Relaxed structures: TiCoSi

Films of TiCoSi were cut with (001) or (100) faces. Each has the bulk's composition, and bare surfaces. Indices refer to the conventional cell of the ordered crystal (Pnma). The in-plane lattice was held at the bulk's, and all atoms relaxed.

The (001) surface of TiCoSi (Pnma), 10.2 Å film, relaxed in PBEsol (VASP):
18
Lattice="6.0561 0 0 0 3.6749 0 0 0 22.4285" pbc="T T F"
Ti 0.11 0.919 6.764
Si 4.302 2.756 7
Co 2.043 2.756 7.485
Co 3.951 0.919 8.192
Si 1.719 0.919 8.694
Ti 5.992 2.756 9.027
Ti 2.952 2.756 10.004
Si 4.715 0.919 10.383
Co 0.897 0.919 10.819
Co 5.159 2.756 11.61
Si 1.341 2.756 12.046
Ti 3.104 0.919 12.424
Ti 0.064 0.919 13.401
Si 4.337 2.756 13.735
Co 2.105 2.756 14.237
Co 4.013 0.919 14.944
Si 1.754 0.919 15.428
Ti 5.946 2.756 15.664

The (001) surface of TiCoSi (Pnma), 10.2 Å film, relaxed in LDA (CP2K):
18
Lattice="6.0159 0 0 0 3.6375 0 0 0 22.4285" pbc="T T F"
Ti 0.118 0.909 6.803
Si 4.279 2.728 7.037
Co 2.036 2.728 7.517
Co 3.921 0.909 8.216
Si 1.711 0.909 8.715
Ti 5.953 2.728 9.049
Ti 2.932 2.728 10.021
Si 4.682 0.909 10.392
Co 0.886 0.909 10.819
Co 5.13 2.728 11.609
Si 1.334 2.728 12.036
Ti 3.084 0.909 12.408
Ti 0.063 0.909 13.379
Si 4.305 2.728 13.713
Co 2.095 2.728 14.213
Co 3.979 0.909 14.911
Si 1.737 0.909 15.391
Ti 5.898 2.728 15.625

The (100) surface of TiCoSi (Pnma), 12.1 Å film, relaxed in LDA (CP2K):
24
Lattice="3.6375 0 0 0 6.7514 0 0 0 24.8337" pbc="T T F"
Si 0.909 2.901 6.486
Co 2.728 3.78 7.239
Ti 2.728 1.42 7.826
Ti 0.909 5.307 7.968
Co 0.909 2.917 8.84
Si 2.728 4.122 9.382
Si 0.909 0.704 9.464
Co 2.728 6.29 10.027
Ti 2.728 2.007 10.834
Ti 0.909 4.659 11.034
Co 0.909 0.425 11.752
Si 2.728 5.976 12.277
Si 0.909 2.6 12.556
Co 2.728 3.8 13.082
Ti 2.728 1.283 13.8
Ti 0.909 5.383 14
Co 0.909 2.914 14.806
Si 2.728 4.08 15.37
Si 0.909 0.747 15.452
Co 2.728 6.293 15.994
Ti 2.728 1.932 16.866
Ti 0.909 4.796 17.007
Co 0.909 0.404 17.594
Si 2.728 6.277 18.347
